Crystal record: NbRuPt2 (P3m1)

This crystal was modelled from MoRuPt2 (P3m1; itself made from Ru by substitution) by replacing Mo by Nb.

Method
We optimised the atoms and lattice with plane-wave PBEsol, keeping the symmetry. For comparison we relaxed it with the machine-learned potential SevenNet-l3i5.

Computing times, on virtual CPUs of a shared Intel Xeon (Granite Rapids) server
Method | k-points | One run
PBEsol | 16×16×4 | 52 s on 1 CPU
r2SCAN | 16×16×4 | 55 s on 1 CPU
SevenNet-l3i5 | n/a | under 1 s on 1 CPU
One run is the wall time to compute the 4-atom cell from scratch, at fixed geometry with those k-points, plus any analysis of its bands, orbitals and charges, which differs between methods.

The plasma energy is the unscreened one, from the bands' slopes on the Fermi surface, which was sampled on a fine grid of its own, and not on the k-mesh. It is not the plasmon's energy, which is shifted by transitions between bands. Among metals that have been measured, Drude fits to optical data mostly come within 10% of such values for simple and noble metals. They are up to about 40% lower for transition metals and their compounds, and lower still for strongly correlated ones. The mean over directions is a root mean square, and can be far from the value in any one direction: here the values in the basal plane and along c differ by a factor of up to 2.1. Spin-orbit coupling can matter with Pt: in tests on metals with 5d elements, it lowered the plasma energy by 5% typically and 17% at most. The resistivity is only the part that phonons cause in a perfect, ordered crystal, by the Boltzmann equation with harmonic phonons and no thermal expansion. In tests, half of 39 compounds measured 1.2 to 2 times PBEsol's, in part from their defects. A third measured more, carbides often several times as much, and a few somewhat less. Spin-orbit coupling is left out, and can matter with Pt: in tests with Ta, W, Re, Ir and Pt, leaving it out put the resistivity 4 to 36% low. With a mean free path under about 3 nm a real metal's resistivity begins to saturate. That is left out, and may be why PBEsol puts titanium's and vanadium's about 25% high. The mean over directions is the inverse of the mean conductivity, and is near a polycrystal's value.

Properties
Property | Method and value
Formation energy (eV/atom) | PBEsol gives −0.129, SevenNet-l3i5 gives −0.179
Volume per atom (Å³) | PBEsol gives 15.14, SevenNet-l3i5 gives 15.79
Resistivity from phonons at 300 K (mean over directions), in μΩ cm | PBEsol gives 41.3
Drude plasma energy (mean over directions), in eV | PBEsol gives 4.88

It has no band gap in PBEsol, and the states at the Fermi level are mainly Pt d and Ru d.

Stability
At 0 K, PBEsol finds no imaginary vibration in a supercell of 128 atoms.

Structure
The crystal is trigonal, P3m1 (No. 156), with a = 2.782 Å, c = 9.034 Å. Its sites are Nb 1c (2/3, 1/3, 0.370); Ru 1b (1/3, 2/3, 0.126); Pt 1b (1/3, 2/3, 0.620), 1c (2/3, 1/3, 0.884).